Relaxed structures: ScTi3

Films of ScTi3 with (001) faces were cut to different thicknesses. Each has the bulk's composition, and bare surfaces. Indices refer to the conventional cell of the ordered crystal (Pmmn). On the hexagonal axes of the simpler crystal in which Sc and Ti aren't told apart, (001) is of the type {10-10}. The in-plane lattice was held at the bulk's, and all atoms relaxed.

ScTi3 (Pmmn), relaxed in r2SCAN:
{"group": "Pmmn", "origin": 2, "cell": {"a": 4.707, "b": 6.059, "c": 5.285}, "sites": [["Sc", "2a", 0.25, 0.25, 0.1571], ["Ti", "2b", 0.25, 0.75, 0.1865], ["Ti", "4e", 0.25, 0.0044, 0.6581]]}

ScTi3 (Pmmn), relaxed in PBEsol:
{"group": "Pmmn", "origin": 2, "cell": {"a": 4.648, "b": 5.982, "c": 5.218}, "sites": [["Sc", "2a", 0.25, 0.25, 0.1568], ["Ti", "2b", 0.25, 0.75, 0.1878], ["Ti", "4e", 0.25, 0.005, 0.6583]]}

The (001) surface of ScTi3 (Pmmn), 5.2 Å film, relaxed in r2SCAN:
8
Lattice="4.7072 0 0 0 6.0586 0 0 0 16.5819" pbc="T T F"
Sc 2.354 3.029 6.323
Ti 2.354 0 6.64
Ti 0 1.51 7.714
Ti 0 4.549 7.714
Ti 2.354 1.52 8.868
Ti 2.354 4.539 8.868
Ti 0 3.029 9.942
Sc 0 0 10.259

The (001) surface of ScTi3 (Pmmn), 5.2 Å film, relaxed in PBEsol:
8
Lattice="4.6482 0 0 0 5.9818 0 0 0 16.5819" pbc="T T F"
Sc 2.324 2.991 6.344
Ti 2.324 0 6.677
Ti 0 1.492 7.711
Ti 0 4.49 7.711
Ti 2.324 1.499 8.871
Ti 2.324 4.483 8.871
Ti 0 2.991 9.905
Sc 0 0 10.237

The (001) surface of ScTi3 (Pmmn), 10.4 Å film, relaxed in r2SCAN:
16
Lattice="4.7072 0 0 0 6.0586 0 0 0 21.7992" pbc="T T F"
Sc 2.354 3.029 6.324
Ti 2.354 0 6.695
Ti 0 1.526 7.538
Ti 0 4.533 7.538
Ti 2.354 1.571 8.984
Ti 2.354 4.487 8.984
Ti 0 3.029 9.944
Sc 0 0 10.096
Sc 2.354 3.029 11.703
Ti 2.354 0 11.856
Ti 0 1.458 12.816
Ti 0 4.601 12.816
Ti 2.354 1.504 14.261
Ti 2.354 4.555 14.261
Ti 0 3.029 15.104
Sc 0 0 15.475

The (001) surface of ScTi3 (Pmmn), 10.4 Å film, relaxed in PBEsol:
16
Lattice="4.6482 0 0 0 5.9818 0 0 0 21.7992" pbc="T T F"
Sc 2.324 2.991 6.353
Ti 2.324 0 6.772
Ti 0 1.517 7.592
Ti 0 4.464 7.592
Ti 2.324 1.561 8.998
Ti 2.324 4.421 8.998
Ti 0 2.991 9.968
Sc 0 0 10.108
Sc 2.324 2.991 11.691
Ti 2.324 0 11.831
Ti 0 1.43 12.801
Ti 0 4.552 12.801
Ti 2.324 1.474 14.208
Ti 2.324 4.508 14.208
Ti 0 2.991 15.027
Sc 0 0 15.446

The (001) surface of ScTi3 (Pmmn), 15.7 Å film, relaxed in r2SCAN:
24
Lattice="4.7072 0 0 0 6.0586 0 0 0 27.0166" pbc="T T F"
Sc 2.354 3.029 6.276
Ti 2.354 0 6.676
Ti 0 1.537 7.493
Ti 0 4.522 7.493
Ti 2.354 1.591 8.947
Ti 2.354 4.467 8.947
Ti 0 3.029 9.917
Sc 0 0 10.024
Sc 2.354 3.029 11.666
Ti 2.354 0 11.846
Ti 0 1.5 12.695
Ti 0 4.559 12.695
Ti 2.354 1.53 14.321
Ti 2.354 4.529 14.321
Ti 0 3.029 15.17
Sc 0 0 15.351
Sc 2.354 3.029 16.992
Ti 2.354 0 17.099
Ti 0 1.438 18.069
Ti 0 4.62 18.069
Ti 2.354 1.493 19.524
Ti 2.354 4.566 19.524
Ti 0 3.029 20.341
Sc 0 0 20.74

The (001) surface of ScTi3 (Pmmn), 15.7 Å film, relaxed in PBEsol:
24
Lattice="4.6482 0 0 0 5.9818 0 0 0 27.0166" pbc="T T F"
Sc 2.324 2.991 6.342
Ti 2.324 0 6.775
Ti 0 1.526 7.574
Ti 0 4.456 7.574
Ti 2.324 1.574 8.991
Ti 2.324 4.408 8.991
Ti 0 2.991 9.968
Sc 0 0 10.074
Sc 2.324 2.991 11.681
Ti 2.324 0 11.874
Ti 0 1.476 12.708
Ti 0 4.506 12.708
Ti 2.324 1.515 14.309
Ti 2.324 4.467 14.309
Ti 0 2.991 15.142
Sc 0 0 15.336
Sc 2.324 2.991 16.943
Ti 2.324 0 17.048
Ti 0 1.417 18.026
Ti 0 4.565 18.026
Ti 2.324 1.465 19.443
Ti 2.324 4.517 19.443
Ti 0 2.991 20.242
Sc 0 0 20.674

The (001) surface of ScTi3 (Pmmn), 20.9 Å film, relaxed in r2SCAN:
32
Lattice="4.7072 0 0 0 6.0586 0 0 0 32.2339" pbc="T T F"
Sc 2.354 3.029 6.249
Ti 2.354 0 6.64
Ti 0 1.534 7.458
Ti 0 4.524 7.458
Ti 2.354 1.586 8.918
Ti 2.354 4.472 8.918
Ti 0 3.029 9.878
Sc 0 0 9.992
Sc 2.354 3.029 11.631
Ti 2.354 0 11.818
Ti 0 1.502 12.65
Ti 0 4.556 12.65
Ti 2.354 1.547 14.296
Ti 2.354 4.512 14.296
Ti 0 3.029 15.142
Sc 0 0 15.29
Sc 2.354 3.029 16.944
Ti 2.354 0 17.092
Ti 0 1.482 17.938
Ti 0 4.576 17.938
Ti 2.354 1.527 19.584
Ti 2.354 4.532 19.584
Ti 0 3.029 20.416
Sc 0 0 20.603
Sc 2.354 3.029 22.242
Ti 2.354 0 22.356
Ti 0 1.443 23.316
Ti 0 4.616 23.316
Ti 2.354 1.495 24.776
Ti 2.354 4.563 24.776
Ti 0 3.029 25.594
Sc 0 0 25.985

The (001) surface of ScTi3 (Pmmn), 20.9 Å film, relaxed in PBEsol:
32
Lattice="4.6482 0 0 0 5.9818 0 0 0 32.2339" pbc="T T F"
Sc 2.324 2.991 6.35
Ti 2.324 0 6.78
Ti 0 1.525 7.575
Ti 0 4.457 7.575
Ti 2.324 1.573 8.998
Ti 2.324 4.409 8.998
Ti 0 2.991 9.967
Sc 0 0 10.073
Sc 2.324 2.991 11.682
Ti 2.324 0 11.881
Ti 0 1.482 12.695
Ti 0 4.5 12.695
Ti 2.324 1.531 14.314
Ti 2.324 4.451 14.314
Ti 0 2.991 15.148
Sc 0 0 15.307
Sc 2.324 2.991 16.927
Ti 2.324 0 17.086
Ti 0 1.46 17.92
Ti 0 4.522 17.92
Ti 2.324 1.509 19.539
Ti 2.324 4.472 19.539
Ti 0 2.991 20.353
Sc 0 0 20.551
Sc 2.324 2.991 22.161
Ti 2.324 0 22.267
Ti 0 1.418 23.236
Ti 0 4.564 23.236
Ti 2.324 1.466 24.659
Ti 2.324 4.516 24.659
Ti 0 2.991 25.454
Sc 0 0 25.884
